Relaxed structures: ScIr

One point defect at a time was put into ScIr: Ir vacancy; Sc-on-Ir antisite. The perfect cell has 32 atoms. Its lattice was held, and the atoms relaxed.

ScIr (Pm-3m), relaxed in r2SCAN (our DFT code):
{"group": "Pm-3m", "cell": {"a": 3.212}, "sites": [["Ir", "1b", 0.5, 0.5, 0.5], ["Sc", "1a", 0, 0, 0]]}

ScIr (Pm-3m), relaxed in BEEF-vdW (VASP):
{"group": "Pm-3m", "cell": {"a": 3.234}, "sites": [["Ir", "1b", 0.5, 0.5, 0.5], ["Sc", "1a", 0, 0, 0]]}

A neutral Ir vacancy in ScIr (Pm-3m), 32-atom cell, spin-polarized, relaxed in r2SCAN (our DFT code):
{"group": "Fm-3m", "cell": {"a": 12.847}, "sites": [["Ir", "4a", 0, 0, 0], ["Ir", "8c", 0.25, 0.25, 0.25], ["Ir", "24d", 0, 0.25, 0.25], ["Ir", "24e", 0, 0, 0.2492], ["Sc", "32f", 0.1226, 0.1226, 0.3774], ["Sc", "32f", 0.1251, 0.1251, 0.1251]]}

A neutral Ir vacancy in ScIr (Pm-3m), 32-atom cell, spin-polarized, relaxed in PBEsol (our DFT code):
{"group": "Fm-3m", "cell": {"a": 12.754}, "sites": [["Ir", "4a", 0, 0, 0], ["Ir", "8c", 0.25, 0.25, 0.25], ["Ir", "24d", 0, 0.25, 0.25], ["Ir", "24e", 0, 0, 0.2487], ["Sc", "32f", 0.1224, 0.1224, 0.3776], ["Sc", "32f", 0.1251, 0.1251, 0.1251]]}

A neutral Ir vacancy in ScIr (Pm-3m), 32-atom cell, spin-polarized, relaxed in BEEF-vdW (VASP):
{"group": "Fm-3m", "cell": {"a": 12.936}, "sites": [["Ir", "4a", 0, 0, 0], ["Ir", "8c", 0.25, 0.25, 0.25], ["Ir", "24d", 0, 0.25, 0.25], ["Ir", "24e", 0, 0, 0.2494], ["Sc", "32f", 0.1225, 0.1225, 0.3775], ["Sc", "32f", 0.1251, 0.1251, 0.1251]]}

A neutral Sc-on-Ir antisite in ScIr (Pm-3m), 32-atom cell, spin-polarized, relaxed in r2SCAN (our DFT code):
{"group": "Fm-3m", "cell": {"a": 12.847}, "sites": [["Ir", "4a", 0, 0, 0], ["Ir", "8c", 0.25, 0.25, 0.25], ["Ir", "24d", 0, 0.25, 0.25], ["Ir", "24e", 0, 0, 0.2554], ["Sc", "4b", 0, 0, 0.5], ["Sc", "32f", 0.1236, 0.1236, 0.1236], ["Sc", "32f", 0.1294, 0.1294, 0.3706]]}

A neutral Sc-on-Ir antisite in ScIr (Pm-3m), 32-atom cell, spin-polarized, relaxed in PBEsol (our DFT code):
{"group": "Fm-3m", "cell": {"a": 12.754}, "sites": [["Ir", "4a", 0, 0, 0], ["Ir", "8c", 0.25, 0.25, 0.25], ["Ir", "24d", 0, 0.25, 0.25], ["Ir", "24e", 0, 0, 0.2549], ["Sc", "4b", 0, 0, 0.5], ["Sc", "32f", 0.1237, 0.1237, 0.1237], ["Sc", "32f", 0.1293, 0.1293, 0.3707]]}

A neutral Sc-on-Ir antisite in ScIr (Pm-3m), 32-atom cell, spin-polarized, relaxed in BEEF-vdW (VASP):
{"group": "Fm-3m", "cell": {"a": 12.936}, "sites": [["Ir", "4a", 0, 0, 0], ["Ir", "8c", 0.25, 0.25, 0.25], ["Ir", "24d", 0, 0.25, 0.25], ["Ir", "24e", 0, 0, 0.2555], ["Sc", "4b", 0, 0, 0.5], ["Sc", "32f", 0.1237, 0.1237, 0.1237], ["Sc", "32f", 0.1293, 0.1293, 0.3707]]}
